Relaxed structures: AgP2SbSe6

In AgP2SbSe6, every Ag atom was replaced by Na, Cu or Au. Each began in the structure of AgP2SbSe6, and the atoms and the lattice relaxed within its symmetry.

NaP2SbSe6 (C2), relaxed in PBE+D3(BJ) (VASP):
{"group": "C2", "cell": {"a": 6.637, "b": 11.617, "c": 7.059, "beta": 107.37}, "sites": [["Na", "2a", 0, 0.3348, 0], ["P", "4c", 0.052, 0.0034, 0.1672], ["Sb", "2a", 0, 0.6706, 0], ["Se", "4c", 0.2354, 0.007, 0.7363], ["Se", "4c", 0.2357, 0.8453, 0.2728], ["Se", "4c", 0.2472, 0.1583, 0.2692]]}

CuP2SbSe6 (C2), unstable to distortion according to a learned potential, relaxed in PBE+D3(BJ) (VASP):
{"group": "C2", "cell": {"a": 6.426, "b": 11.242, "c": 6.885, "beta": 107.1}, "sites": [["Cu", "2a", 0, 0.312, 0], ["P", "4c", 0.0525, 0.0065, 0.1712], ["Sb", "2a", 0, 0.6716, 0], ["Se", "4c", 0.2276, 0.177, 0.2689], ["Se", "4c", 0.2286, 0.3515, 0.7379], ["Se", "4c", 0.2484, 0.4899, 0.256]]}

AuP2SbSe6 (C2), unstable to distortion according to a learned potential, relaxed in PBE+D3(BJ) (VASP):
{"group": "C2", "cell": {"a": 6.436, "b": 11.617, "c": 6.914, "beta": 106.74}, "sites": [["Au", "2a", 0, 0.2911, 0], ["P", "4c", 0.0466, 0.0088, 0.1724], ["Sb", "2a", 0, 0.6762, 0], ["Se", "4c", 0.2372, 0.5008, 0.2481], ["Se", "4c", 0.244, 0.1672, 0.2865], ["Se", "4c", 0.2462, 0.8564, 0.2795]]}

AuP2SbSe6 (C2), held on the lattice of AgP2SbSe6, relaxed in r2SCAN+D3(BJ) (VASP):
{"group": "C2", "cell": {"a": 6.565, "b": 11.502, "c": 7.114, "beta": 107.39}, "sites": [["Au", "2a", 0, 0.2886, 0], ["P", "4c", 0.0497, 0.0085, 0.1676], ["Sb", "2a", 0, 0.6742, 0], ["Se", "4c", 0.2443, 0.8563, 0.2722], ["Se", "4c", 0.2471, 0.1665, 0.2744], ["Se", "4c", 0.2486, 0.004, 0.7546]]}

AuP2SbSe6 (C2), held on the lattice of AgP2SbSe6, relaxed in PBE+D3(BJ) (VASP):
{"group": "C2", "cell": {"a": 6.524, "b": 11.479, "c": 6.996, "beta": 107.37}, "sites": [["Au", "2a", 0, 0.2927, 0], ["P", "4c", 0.0493, 0.0085, 0.1712], ["Sb", "2a", 0, 0.6755, 0], ["Se", "4c", 0.2462, 0.5012, 0.2493], ["Se", "4c", 0.2482, 0.168, 0.2824], ["Se", "4c", 0.249, 0.8548, 0.2779]]}
